Relaxed structures: Zr3Se2S4

Biaxial strain was applied to Zr3Se2S4 in the (001) plane. Positive strain is tensile. Indices refer to the conventional cell of the ordered crystal (P-1). On the hexagonal axes of the simpler crystal in which S and Se aren't told apart, (001) is of the type {0001}. The atoms and the rest of the lattice relaxed, so that the only stress is the imposed one.

Zr3Se2S4 (P-1), relaxed in PBE+D3(BJ) (GPAW):
{"group": "P-1", "cell": {"a": 6.341, "b": 6.342, "c": 6.867, "alpha": 62.84, "beta": 63.14, "gamma": 60.02}, "sites": [["S", "2i", 0.083, 0.7492, 0.7524], ["S", "2i", 0.4134, 0.0799, 0.7525], ["Se", "2i", 0.2472, 0.5719, 0.2775], ["Zr", "1a", 0, 0, 0], ["Zr", "2i", 0.3295, 0.3296, 0.0012]]}

Zr3Se2S4 (P-1), -0.5% biaxial strain in the (001) plane, relaxed in r2SCAN+D3(BJ) (VASP):
{"group": "P-1", "cell": {"a": 6.387, "b": 6.388, "c": 7.012, "alpha": 63.26, "beta": 63.57, "gamma": 60.02}, "sites": [["S", "2i", 0.0799, 0.7463, 0.7612], ["S", "2i", 0.4106, 0.0768, 0.7613], ["Se", "2i", 0.2501, 0.5751, 0.268], ["Zr", "1a", 0, 0, 0], ["Zr", "2i", 0.3298, 0.3298, 0.0008]]}

Zr3Se2S4 (P-1), -0.5% biaxial strain in the (001) plane, relaxed in PBE+D3(BJ) (GPAW):
{"group": "P-1", "cell": {"a": 6.31, "b": 6.31, "c": 6.867, "alpha": 62.98, "beta": 63.29, "gamma": 60.02}, "sites": [["S", "2i", 0.0833, 0.7496, 0.7514], ["S", "2i", 0.4137, 0.0803, 0.7515], ["Se", "2i", 0.2468, 0.5717, 0.2784], ["Zr", "1a", 0, 0, 0], ["Zr", "2i", 0.3296, 0.3297, 0.0013]]}

Zr3Se2S4 (P-1), +0.5% biaxial strain in the (001) plane, relaxed in r2SCAN+D3(BJ) (VASP):
{"group": "P-1", "cell": {"a": 6.452, "b": 6.452, "c": 7.009, "alpha": 62.95, "beta": 63.25, "gamma": 60.02}, "sites": [["S", "2i", 0.0795, 0.7457, 0.763], ["S", "2i", 0.41, 0.076, 0.763], ["Se", "2i", 0.2508, 0.5755, 0.2663], ["Zr", "1a", 0, 0, 0], ["Zr", "2i", 0.3296, 0.3296, 0.0008]]}

Zr3Se2S4 (P-1), +0.5% biaxial strain in the (001) plane, relaxed in PBE+D3(BJ) (GPAW):
{"group": "P-1", "cell": {"a": 6.373, "b": 6.374, "c": 6.866, "alpha": 62.69, "beta": 62.99, "gamma": 60.02}, "sites": [["S", "2i", 0.0828, 0.7489, 0.7534], ["S", "2i", 0.4131, 0.0795, 0.7534], ["Se", "2i", 0.2475, 0.5721, 0.2766], ["Zr", "1a", 0, 0, 0], ["Zr", "2i", 0.3294, 0.3295, 0.0012]]}

Zr3Se2S4 (P-1), +1% biaxial strain in the (001) plane, relaxed in r2SCAN+D3(BJ) (VASP):
{"group": "P-1", "cell": {"a": 6.484, "b": 6.484, "c": 7.007, "alpha": 62.8, "beta": 63.1, "gamma": 60.02}, "sites": [["S", "2i", 0.0793, 0.7454, 0.7639], ["S", "2i", 0.4098, 0.0756, 0.7639], ["Se", "2i", 0.2511, 0.5756, 0.2655], ["Zr", "1a", 0, 0, 0], ["Zr", "2i", 0.3295, 0.3295, 0.0008]]}

Zr3Se2S4 (P-1), +1% biaxial strain in the (001) plane, relaxed in PBE+D3(BJ) (GPAW):
{"group": "P-1", "cell": {"a": 6.405, "b": 6.405, "c": 6.866, "alpha": 62.54, "beta": 62.84, "gamma": 60.02}, "sites": [["S", "2i", 0.0826, 0.7486, 0.7544], ["S", "2i", 0.4128, 0.079, 0.7544], ["Se", "2i", 0.2479, 0.5723, 0.2757], ["Zr", "1a", 0, 0, 0], ["Zr", "2i", 0.3293, 0.3294, 0.0012]]}

Zr3Se2S4 (P-1), +1% biaxial strain in the (001) plane, other dimensions held, relaxed in r2SCAN+D3(BJ) (VASP):
{"group": "P-1", "cell": {"a": 6.484, "b": 6.484, "c": 7.03, "alpha": 62.9, "beta": 63.2, "gamma": 60.02}, "sites": [["S", "2i", 0.0789, 0.745, 0.765], ["S", "2i", 0.4094, 0.0753, 0.765], ["Se", "2i", 0.2514, 0.576, 0.2645], ["Zr", "1a", 0, 0, 0], ["Zr", "2i", 0.3296, 0.3295, 0.0007]]}

Zr3Se2S4 (P-1), +1% biaxial strain in the (001) plane, other dimensions held, relaxed in PBE+D3(BJ) (GPAW):
{"group": "P-1", "cell": {"a": 6.405, "b": 6.405, "c": 6.886, "alpha": 62.62, "beta": 62.93, "gamma": 60.02}, "sites": [["S", "2i", 0.0823, 0.7482, 0.7553], ["S", "2i", 0.4125, 0.0788, 0.7553], ["Se", "2i", 0.2481, 0.5726, 0.2749], ["Zr", "1a", 0, 0, 0], ["Zr", "2i", 0.3294, 0.3294, 0.0012]]}
